Relaxed structures: HfTi3O8

The amount of Nb in HfTi3O8 was varied, by putting it in place of one Ti atom (11-fold site) in cells of 36 and 24 atoms. In each cell the atoms and the lattice relaxed.

Nb substituting for Ti (11-fold site) in HfTi3O8 (Cm), 11.1% Nb, spin-polarized, relaxed in PBEsol (VASP):
36
Lattice="1.9409 -3.8271 -6.3791 -4.264 1.9134 -6.3824 6.2052 5.7408 0.0035" pbc="T T T"
O 1.605 1.893 -10.857
O -0.086 0.001 -10.552
O 3.849 3.832 -10.405
O 1.863 -0.017 -8.805
O 1.859 3.827 -8.795
O -0.287 -1.912 -8.621
O -0.267 1.911 -8.61
O -1.89 0.001 -8.226
Ti 0.108 0.014 -8.19
Hf 3.77 0 -8.241
O 4.32 1.917 -8.236
Ti 6.31 1.901 -8.171
Ti 0.106 3.826 -8.178
Hf 3.752 3.828 -8.212
O 0.284 0 -6.426
O 6.483 1.919 -6.406
O 0.293 3.821 -6.413
O 3.573 0.002 -6.258
O -2.708 1.916 -6.311
O 3.558 3.822 -6.239
Ti 0.113 -0.028 -4.572
Ti 6.236 1.916 -4.553
Ti 0.134 3.85 -4.555
Ti 3.86 0.014 -4.536
Nb -2.397 1.915 -4.532
O -0.359 1.915 -4.505
Ti 3.845 3.811 -4.514
O 5.863 3.845 -4.471
O 4.203 1.913 -4.171
O 4.176 5.741 -4.179
O 1.926 -0.008 -4.059
O 1.931 3.83 -4.03
O -0.089 0.017 -2.441
O 3.995 3.828 -2.208
Hf 1.831 0 -1.94
O 2.381 1.91 -1.847

Nb substituting for Ti (11-fold site) in HfTi3O8 (Cm), 16.7% Nb, spin-polarized, relaxed in PBEsol (VASP):
24
Lattice="-6.1988 1.9219 -0.0084 -0.0013 7.6835 -0.0017 1.9349 -3.8406 -6.3926" pbc="T T T"
O -2.679 -1.918 -6.327
O -2.624 1.926 -6.272
Ti 0.114 0.023 -4.581
Ti 0.064 3.815 -4.567
O -0.334 -1.911 -4.471
Ti -2.339 1.921 -4.544
O -0.325 1.911 -4.464
Nb -2.368 5.773 -4.549
O -2.031 0.007 -4.193
O -2.014 3.839 -4.182
O -4.272 1.93 -4.071
O -4.285 5.748 -4.05
O -0.095 -0.007 -2.436
O -0.089 3.848 -2.423
O -2.208 1.92 -2.22
O -2.227 5.766 -2.244
Hf -4.373 1.921 -1.952
O -3.837 3.842 -1.874
Hf -4.39 5.764 -1.852
O -3.835 7.685 -1.878
Ti -1.841 0.013 -1.799
Ti -1.844 3.833 -1.808
O -1.671 3.846 -0.044
O -1.677 7.681 -0.031
